Relaxed structures: Ni6SbTe2

Shear strain was applied to Ni6SbTe2 between [001] and [100]. The strain is the decrease of the right angle between them, in hundredths of a radian. Indices refer to the conventional cell of the ordered crystal (I4mm). Only the atoms relaxed in the strained cells.

Ni6SbTe2 (I4mm), relaxed in PBEsol (VASP):
{"group": "I4mm", "cell": {"a": 3.763, "c": 18.835}, "sites": [["Ni", "2a", 0, 0, 0.0015], ["Ni", "2a", 0, 0, 0.3108], ["Ni", "4b", 0, 0.5, 0.0946], ["Ni", "4b", 0, 0.5, 0.4068], ["Sb", "2a", 0, 0, 0.5001], ["Te", "2a", 0, 0, 0.1794], ["Te", "2a", 0, 0, 0.8152]]}

Ni6SbTe2 (I4mm), +1.12% shear strain between [001] and [100], relaxed in PBEsol (VASP):
{"group": "Cm", "cell": {"a": 19.167, "b": 3.763, "c": 3.763, "beta": 100.68}, "sites": [["Ni", "2a", 0.0015, 0, 0.001], ["Ni", "2a", 0.0946, 0, 0.5931], ["Ni", "2a", 0.0946, 0.5, 0.091], ["Ni", "2a", 0.3108, 0, 0.3156], ["Ni", "2a", 0.4068, 0.5, 0.4074], ["Ni", "2a", 0.4068, 0, 0.9086], ["Sb", "2a", 0.0001, 0.5, 0.4994], ["Te", "2a", 0.1794, 0, 0.1752], ["Te", "2a", 0.3152, 0.5, 0.8185]]}

Ni6SbTe2 (I4mm), +2.25% shear strain between [001] and [100], relaxed in PBEsol (VASP):
{"group": "Cm", "cell": {"a": 19.126, "b": 3.763, "c": 3.763, "beta": 100.06}, "sites": [["Ni", "2a", 0.0015, 0, 0.0004], ["Ni", "2a", 0.0946, 0, 0.5914], ["Ni", "2a", 0.0946, 0.5, 0.0873], ["Ni", "2a", 0.3108, 0, 0.3206], ["Ni", "2a", 0.4068, 0.5, 0.408], ["Ni", "2a", 0.4068, 0, 0.9105], ["Sb", "2a", 0.0001, 0.5, 0.4987], ["Te", "2a", 0.1794, 0, 0.171], ["Te", "2a", 0.3152, 0.5, 0.8219]]}

Ni6SbTe2 (I4mm), +3.38% shear strain between [001] and [100], relaxed in PBEsol (VASP):
{"group": "Cm", "cell": {"a": 19.086, "b": 3.763, "c": 3.764, "beta": 99.43}, "sites": [["Ni", "2a", 0.0015, 0, 0.9998], ["Ni", "2a", 0.0946, 0, 0.5899], ["Ni", "2a", 0.0947, 0.5, 0.0836], ["Ni", "2a", 0.3108, 0, 0.3255], ["Ni", "2a", 0.4067, 0.5, 0.4086], ["Ni", "2a", 0.4068, 0, 0.9125], ["Sb", "2a", 0.0001, 0.5, 0.498], ["Te", "2a", 0.1795, 0, 0.1668], ["Te", "2a", 0.3152, 0.5, 0.8252]]}
